Relaxed structures from a DFT study of Hf on Al's site in AlN (P63mc)

They can include metastable forms and reference structures, such as a clean host or a free molecule. Learned potentials proposed many of the starting structures, and made any amorphous part.

A periodic cell (Al31HfN32, charge -2, net moment 3 μB), relaxed in HSE06:
64
Lattice="7.7677 2.6908 -4.9791 -1.5535 8.0724 -4.9791 7.7677 2.6908 4.9791" pbc="T T T"
N 7.803 9.796 -7.972
N 4.634 9.86 -8.005
Al 3.077 8.977 -7.434
Al 6.205 8.976 -7.449
N 7.71 6.429 -5.651
N 4.627 6.297 -5.558
N 6.182 8.994 -5.565
N 9.367 8.931 -5.537
N 3.098 8.985 -5.531
N 10.93 11.639 -5.537
Al 3.07 7.196 -4.961
Al 6.187 7.204 -4.992
Al 7.788 9.827 -5.034
Al 4.639 9.867 -4.959
Al 10.88 9.862 -4.952
Hf 7.976 4.363 -4.887
Al 9.31 7.083 -4.941
Al -0.057 7.214 -4.926
Al 12.502 12.612 -4.941
N 7.765 9.824 -3.156
N 1.563 4.47 -3.078
N 4.65 4.488 -3.09
N 3.114 7.17 -3.059
N 6.205 7.182 -3.09
N 12.393 7.207 -3.091
N 4.677 9.864 -3.077
N 13.937 9.88 -3.091
N 10.953 4.488 -2.993
N 9.312 7.2 -3.026
N 10.856 9.877 -3.05
N 7.679 4.536 -2.772
Al 3.108 3.575 -2.503
Al 9.316 3.59 -2.537
Al 4.668 6.273 -2.489
Al 10.864 6.283 -2.47
Al 6.225 8.974 -2.503
Al 9.299 8.99 -2.455
Al 12.405 8.982 -2.473
Al 6.163 3.574 -2.42
Al 1.582 6.24 -2.441
Al 7.754 6.329 -2.42
Al 3.154 8.962 -2.441
N 1.795 0.757 -0.867
N 13.821 6.252 -0.672
N 3.146 3.606 -0.624
N 9.352 3.569 -0.576
N 4.661 6.277 -0.592
N 10.836 6.293 -0.586
N 6.217 8.925 -0.624
N 9.302 8.968 -0.553
N 6.18 3.581 -0.529
N 7.755 6.311 -0.529
Al 7.772 4.481 -0.061
Al 10.918 4.485 -0.055
Al 4.643 4.499 0.006
Al 6.192 7.183 0.005
Al 9.309 7.192 0.019
Al 12.39 7.183 -0.013
Al 3.045 1.823 0.054
N 10.91 4.507 1.823
N 7.758 4.49 1.878
Al 9.362 3.563 2.316
Al 6.179 3.596 2.459
Al 7.743 6.304 2.458

A periodic cell (Al31HfN32, charge +1), relaxed in DD-RSH-CAM:
64
Lattice="7.7677 2.6908 -4.9791 -1.5535 8.0724 -4.9791 7.7677 2.6908 4.9791" pbc="T T T"
N 4.659 9.878 -8.055
N 7.77 9.871 -8.052
Al 3.115 8.963 -7.464
Al 6.211 8.981 -7.465
N 4.674 6.269 -5.558
N 7.765 6.431 -5.609
N 3.141 8.96 -5.569
N 6.212 9.001 -5.57
N 9.329 8.994 -5.569
N 10.857 11.639 -5.57
Hf 7.769 4.486 -5.039
Al 3.115 7.171 -4.977
Al 6.18 7.238 -4.968
Al 9.35 7.233 -4.97
Al 4.667 9.867 -4.97
Al 7.771 9.864 -4.973
Al 10.873 9.866 -4.969
Al 12.392 12.502 -4.97
N 1.563 4.495 -3.079
N 4.658 4.483 -3.07
N 10.872 4.479 -3.073
N 3.111 7.172 -3.083
N 6.214 7.177 -3.07
N 9.31 7.171 -3.076
N 12.403 7.182 -3.081
N 7.771 9.848 -3.08
N 4.656 9.852 -3.08
N 10.875 9.865 -3.071
N 13.964 9.883 -3.081
N 7.763 4.486 -2.983
Al 3.102 3.584 -2.482
Al 1.565 6.284 -2.485
Al 4.657 6.281 -2.484
Al 10.862 6.274 -2.485
Al 3.108 8.955 -2.486
Al 6.213 8.974 -2.482
Al 9.33 8.965 -2.484
Al 12.426 8.971 -2.484
Al 6.18 3.574 -2.433
Al 9.349 3.571 -2.434
Al 7.763 6.313 -2.433
N 1.687 0.818 -0.63
N 3.098 3.581 -0.579
N 13.85 6.204 -0.63
N 4.655 6.282 -0.587
N 10.844 6.264 -0.591
N 9.347 8.943 -0.589
N 6.214 8.98 -0.58
N 6.203 3.593 -0.547
N 9.315 3.591 -0.548
N 7.757 6.282 -0.547
Al 3.177 1.789 0.01
Al 4.646 4.499 0.007
Al 7.76 4.487 0.033
Al 10.879 4.483 0.006
Al 6.195 7.181 0.007
Al 9.321 7.169 0.009
Al 12.357 7.171 0.012
Al 7.807 9.806 0.01
N 10.892 4.49 1.898
N 7.764 4.486 1.985
Al 6.162 3.562 2.443
Al 9.369 3.56 2.442
Al 7.763 6.335 2.443

A periodic cell (Al31HfN32, net moment 1 μB), relaxed in DD-RSH-CAM:
64
Lattice="7.7677 2.6908 -4.9791 -1.5535 8.0724 -4.9791 7.7677 2.6908 4.9791" pbc="T T T"
N 4.645 9.873 -8.041
N 7.768 9.872 -8.046
Al 6.199 8.987 -7.461
Al 3.098 8.974 -7.44
N 7.719 6.479 -5.673
N 4.656 6.279 -5.556
N 6.189 9.01 -5.568
N 9.332 8.958 -5.554
N 10.868 11.625 -5.557
N 3.107 8.979 -5.543
Hf 7.875 4.548 -5.064
Al 3.099 7.184 -4.967
Al 6.169 7.241 -4.976
Al 7.773 9.842 -4.982
Al 4.643 9.877 -4.959
Al 10.866 9.852 -4.96
Al 12.392 12.523 -4.958
Al 9.337 7.142 -4.939
N 1.562 4.495 -3.094
N 4.655 4.488 -3.073
N 3.108 7.17 -3.071
N 6.216 7.173 -3.072
N 12.407 7.186 -3.072
N 7.769 9.835 -3.098
N 4.661 9.854 -3.066
N 10.867 9.874 -3.059
N 13.946 9.893 -3.099
N 10.893 4.473 -3.026
N 9.318 7.188 -3.034
N 7.737 4.467 -2.95
Al 3.105 3.589 -2.489
Al 1.562 6.273 -2.469
Al 4.657 6.275 -2.483
Al 10.862 6.273 -2.47
Al 3.115 8.952 -2.469
Al 6.218 8.971 -2.482
Al 9.325 8.97 -2.474
Al 12.417 8.977 -2.478
Al 6.177 3.576 -2.436
Al 9.334 3.591 -2.436
Al 7.774 6.287 -2.442
N 1.704 0.762 -0.69
N 3.137 3.606 -0.609
N 13.855 6.209 -0.597
N 4.657 6.284 -0.586
N 10.85 6.266 -0.581
N 9.343 8.941 -0.58
N 6.211 8.978 -0.581
N 6.202 3.595 -0.538
N 9.32 3.581 -0.539
N 7.752 6.281 -0.542
Al 3.091 1.827 0.046
Al 4.653 4.5 0.009
Al 7.76 4.481 0.029
Al 10.889 4.479 -0.002
Al 6.189 7.186 -0.002
Al 9.324 7.167 0.001
Al 12.378 7.17 0.016
Al 7.803 9.802 0.009
N 10.888 4.493 1.884
N 7.762 4.488 1.988
Al 9.37 3.546 2.419
Al 7.749 6.349 2.419
Al 6.164 3.564 2.485

A periodic cell (Al31HfN32, charge -1, net moment 2 μB), relaxed in DD-RSH-CAM:
64
Lattice="7.7677 2.6908 -4.9791 -1.5535 8.0724 -4.9791 7.7677 2.6908 4.9791" pbc="T T T"
N 4.658 9.862 -8.046
N 7.777 9.857 -8.044
Al 3.117 8.965 -7.456
Al 6.213 8.978 -7.466
N 7.766 6.579 -5.61
N 3.163 8.965 -5.566
N 6.204 9.02 -5.576
N 9.356 9.004 -5.571
N 10.859 11.609 -5.57
N 4.672 6.271 -5.547
Hf 7.766 4.48 -5.351
Al 0.049 7.124 -4.96
Al 3.113 7.173 -4.981
Al 9.342 7.235 -4.959
Al 6.192 7.25 -4.955
Al 4.673 9.89 -4.979
Al 7.779 9.864 -4.995
Al 10.884 9.858 -4.958
Al 12.382 12.506 -4.955
N 1.56 4.495 -3.095
N 4.634 4.487 -3.057
N 10.888 4.482 -3.064
N 3.109 7.176 -3.088
N 6.202 7.198 -3.06
N 9.323 7.178 -3.07
N 12.405 7.182 -3.101
N 7.784 9.84 -3.107
N 4.657 9.859 -3.094
N 10.886 9.859 -3.058
N 13.962 9.887 -3.104
N 7.759 4.486 -3.05
Al -0.012 3.643 -2.494
Al 3.083 3.57 -2.478
Al 6.215 3.597 -2.5
Al 9.308 3.596 -2.499
Al 1.566 6.278 -2.483
Al 4.658 6.282 -2.489
Al 7.76 6.27 -2.501
Al 10.869 6.276 -2.486
Al 3.116 8.962 -2.482
Al 6.217 9.002 -2.477
Al 9.331 8.961 -2.479
Al 12.453 8.954 -2.471
N 1.818 0.748 -0.643
N 3.097 3.577 -0.578
N 6.204 3.601 -0.584
N 9.322 3.587 -0.587
N 13.706 6.124 -0.616
N 4.657 6.28 -0.593
N 7.749 6.282 -0.586
N 10.82 6.263 -0.596
N 9.353 8.925 -0.588
N 6.217 8.984 -0.576
Al 3.178 1.778 0.022
Al 4.654 4.49 -0.008
Al 7.767 4.487 0.017
Al 10.881 4.476 -0.014
Al 6.204 7.18 -0.01
Al 9.304 7.154 -0.002
Al 12.346 7.157 0.028
N 7.783 4.487 1.938
N 10.904 4.485 1.875
Al 6.17 3.572 2.501
Al 9.377 3.552 2.471

A periodic cell (Al31HfN32, charge -2, net moment 3 μB), relaxed in DD-RSH-CAM:
64
Lattice="7.7677 2.6908 -4.9791 -1.5535 8.0724 -4.9791 7.7677 2.6908 4.9791" pbc="T T T"
N 7.803 9.798 -7.974
N 4.635 9.862 -8.006
Al 3.079 8.976 -7.436
Al 6.205 8.977 -7.45
N 7.712 6.438 -5.653
N 4.631 6.295 -5.559
N 6.182 8.996 -5.566
N 9.365 8.937 -5.54
N 3.104 8.982 -5.534
N 10.923 11.638 -5.54
Al 3.074 7.194 -4.963
Al 6.189 7.207 -4.993
Al 7.787 9.829 -5.03
Al 4.641 9.868 -4.96
Al 10.88 9.863 -4.954
Hf 7.975 4.364 -4.883
Al 9.312 7.09 -4.944
Al -0.052 7.209 -4.93
Al 12.496 12.607 -4.943
N 7.766 9.825 -3.154
N 1.564 4.472 -3.079
N 4.65 4.488 -3.09
N 3.115 7.17 -3.061
N 6.205 7.182 -3.09
N 12.392 7.205 -3.091
N 4.677 9.863 -3.078
N 10.857 9.876 -3.051
N 13.937 9.882 -3.091
N 10.951 4.487 -2.995
N 9.311 7.199 -3.027
N 7.677 4.537 -2.765
Al 3.109 3.575 -2.503
Al 9.315 3.591 -2.53
Al 4.668 6.273 -2.49
Al 10.863 6.281 -2.471
Al 6.225 8.973 -2.503
Al 9.301 8.989 -2.457
Al 12.406 8.981 -2.475
Al 6.163 3.575 -2.416
Al 1.581 6.242 -2.444
Al 7.753 6.328 -2.416
Al 3.152 8.962 -2.444
N 1.798 0.756 -0.864
N 13.815 6.245 -0.673
N 3.146 3.607 -0.625
N 9.349 3.571 -0.571
N 4.662 6.277 -0.593
N 10.835 6.291 -0.587
N 6.216 8.925 -0.625
N 9.308 8.964 -0.556
N 6.179 3.582 -0.527
N 7.754 6.311 -0.527
Al 7.769 4.483 -0.055
Al 10.915 4.485 -0.051
Al 3.052 1.821 0.049
Al 4.642 4.499 0.005
Al 6.191 7.184 0.005
Al 9.309 7.191 0.019
Al 12.387 7.18 -0.014
N 10.909 4.506 1.825
N 7.758 4.49 1.885
Al 9.364 3.562 2.322
Al 6.176 3.593 2.459
Al 7.744 6.308 2.459

A periodic cell (Al31HfN32, charge -3, net moment 2 μB), relaxed in DD-RSH-CAM:
64
Lattice="7.7677 2.6908 -4.9791 -1.5535 8.0724 -4.9791 7.7677 2.6908 4.9791" pbc="T T T"
N 4.63 9.854 -7.994
N 7.801 9.704 -7.868
Al 3.053 8.983 -7.425
Al 6.191 8.95 -7.425
N 7.711 6.442 -5.649
N 4.623 6.299 -5.544
N 9.391 8.918 -5.518
N 3.066 8.982 -5.514
N 6.149 8.98 -5.55
N 10.954 11.624 -5.518
Al 7.784 9.816 -5.085
Al 6.188 7.2 -4.976
Al 4.617 9.862 -4.95
Hf 8.032 4.331 -4.938
Al 9.317 7.077 -4.931
Al 3.063 7.2 -4.943
Al -0.042 7.314 -4.862
Al 10.89 9.857 -4.934
Al 12.511 12.609 -4.931
N 7.765 9.806 -3.206
N 1.569 4.453 -3.073
N 4.645 4.486 -3.076
N 6.205 7.187 -3.076
N 12.397 7.222 -3.087
N 4.696 9.868 -3.072
N 13.925 9.869 -3.087
N 3.121 7.167 -3.042
N 9.316 7.208 -3.016
N 10.852 9.879 -3.033
N 11.031 4.536 -2.889
N 7.675 4.538 -2.76
Al 9.349 3.571 -2.665
Al 3.106 3.551 -2.491
Al 4.675 6.27 -2.476
Al 6.245 8.988 -2.491
Al 12.401 8.984 -2.462
Al 6.173 3.574 -2.428
Al 1.596 6.211 -2.413
Al 7.759 6.321 -2.428
Al 10.878 6.307 -2.446
Al 3.186 8.965 -2.414
Al 9.282 9.008 -2.446
N 1.744 0.786 -1.049
N 13.811 6.244 -0.669
N 3.141 3.583 -0.607
N 9.353 3.568 -0.58
N 4.671 6.272 -0.581
N 10.832 6.328 -0.571
N 6.234 8.941 -0.607
N 6.163 3.568 -0.541
N 7.759 6.332 -0.541
N 9.29 8.997 -0.535
Al 7.762 4.487 -0.129
Al 10.925 4.494 -0.106
Al 4.636 4.485 0.01
Al 6.201 7.196 0.01
Al 9.303 7.214 0.029
Al 12.394 7.184 0.004
Al 2.965 1.76 0.117
N 7.719 4.512 1.805
N 10.925 4.516 1.772
Al 9.336 3.579 2.174
Al 6.18 3.601 2.456
Al 7.739 6.301 2.455

A periodic cell (Al31HfN32, net moment 1 μB), relaxed in DD-RSH-CAM:
64
Lattice="7.7677 2.6908 -4.9791 -1.5535 8.0724 -4.9791 7.7677 2.6908 4.9791" pbc="T T T"
N 4.655 9.876 -8.046
N 7.774 9.87 -8.043
Al 3.115 8.971 -7.453
Al 6.208 8.988 -7.463
N 4.67 6.268 -5.556
N 7.739 6.514 -5.639
N 3.135 8.964 -5.559
N 6.198 9.012 -5.57
N 9.339 8.986 -5.565
N 10.865 11.623 -5.563
Hf 7.845 4.545 -5.166
Al 3.112 7.169 -4.976
Al 6.172 7.247 -4.96
Al 9.334 7.216 -4.954
Al 4.657 9.877 -4.97
Al 7.772 9.857 -4.984
Al 10.874 9.86 -4.963
Al 12.389 12.526 -4.96
N 1.565 4.498 -3.089
N 4.65 4.482 -3.062
N 10.887 4.474 -3.055
N 3.11 7.172 -3.082
N 6.211 7.179 -3.062
N 9.314 7.182 -3.063
N 12.4 7.187 -3.086
N 4.66 9.848 -3.082
N 7.772 9.838 -3.097
N 10.873 9.869 -3.063
N 13.952 9.892 -3.094
N 7.763 4.49 -2.966
Al 3.097 3.58 -2.481
Al 6.206 3.594 -2.462
Al 9.324 3.6 -2.451
Al -0.008 3.663 -2.539
Al 1.565 6.284 -2.479
Al 4.657 6.275 -2.485
Al 10.86 6.272 -2.484
Al 3.114 8.954 -2.475
Al 6.217 8.973 -2.48
Al 9.326 8.965 -2.476
Al 12.425 8.971 -2.48
Al 7.77 6.281 -2.449
N 1.741 0.754 -0.662
N 3.089 3.574 -0.582
N 13.812 6.179 -0.63
N 4.652 6.277 -0.588
N 10.842 6.264 -0.592
N 9.349 8.931 -0.584
N 6.211 8.981 -0.579
N 6.195 3.595 -0.547
N 9.319 3.586 -0.544
N 7.751 6.283 -0.543
Al 3.148 1.779 0.028
Al 4.64 4.49 0.004
Al 7.758 4.484 0.033
Al 10.887 4.481 -0.004
Al 6.191 7.184 -0.001
Al 9.322 7.16 0.003
Al 12.377 7.155 0.02
Al 7.809 9.8 0.018
N 10.898 4.49 1.886
N 7.761 4.483 2.009
Al 9.384 3.55 2.441
Al 6.147 3.556 2.476

A periodic cell (Al31HfN32, charge -2, net moment 1 μB), relaxed in DD-RSH-CAM:
64
Lattice="7.7677 2.6908 -4.9791 -1.5535 8.0724 -4.9791 7.7677 2.6908 4.9791" pbc="T T T"
N 4.641 9.863 -8.001
N 7.805 9.761 -7.922
Al 3.069 8.98 -7.429
Al 6.206 8.969 -7.433
N 7.762 6.428 -5.608
N 6.168 8.979 -5.558
N 4.659 6.279 -5.54
N 9.381 8.949 -5.536
N 3.087 8.973 -5.523
N 10.922 11.618 -5.535
Hf 7.979 4.361 -5.067
Al 7.779 9.838 -5.076
Al 4.628 4.476 -4.959
Al 3.089 7.185 -4.954
Al 6.205 7.207 -4.959
Al 4.631 9.859 -4.952
Al 9.341 7.156 -4.925
Al -0.027 7.278 -4.891
Al 10.888 9.858 -4.934
Al 12.455 12.548 -4.924
N 7.769 9.805 -3.196
N 1.572 4.467 -3.07
N 4.633 4.486 -3.066
N 3.124 7.165 -3.054
N 6.199 7.198 -3.065
N 12.399 7.203 -3.071
N 4.685 9.859 -3.069
N 13.942 9.876 -3.071
N 9.313 7.193 -3.023
N 10.863 9.873 -3.034
N 10.984 4.504 -2.942
N 7.63 4.564 -2.822
Al 9.275 3.614 -2.674
Al 3.101 3.555 -2.486
Al 4.672 6.271 -2.468
Al 10.87 6.285 -2.454
Al 6.24 8.99 -2.486
Al 9.292 8.996 -2.45
Al 12.413 8.977 -2.458
Al 6.162 3.585 -2.421
Al 1.591 6.24 -2.437
Al 7.743 6.325 -2.421
Al 3.159 8.955 -2.436
N 1.776 0.768 -1.016
N 3.118 3.581 -0.591
N 9.325 3.585 -0.582
N 13.848 6.207 -0.628
N 4.67 6.272 -0.568
N 10.843 6.312 -0.579
N 6.225 8.962 -0.591
N 6.168 3.572 -0.527
N 7.758 6.325 -0.527
N 9.308 8.983 -0.544
Al 7.753 4.492 -0.078
Al 10.904 4.488 -0.097
Al 4.635 4.482 0.019
Al 6.203 7.198 0.019
Al 9.312 7.203 0.026
Al 3.003 1.765 0.089
N 10.928 4.513 1.783
N 7.729 4.507 1.879
Al 9.361 3.564 2.194
Al 6.171 3.576 2.461
Al 7.756 6.322 2.46
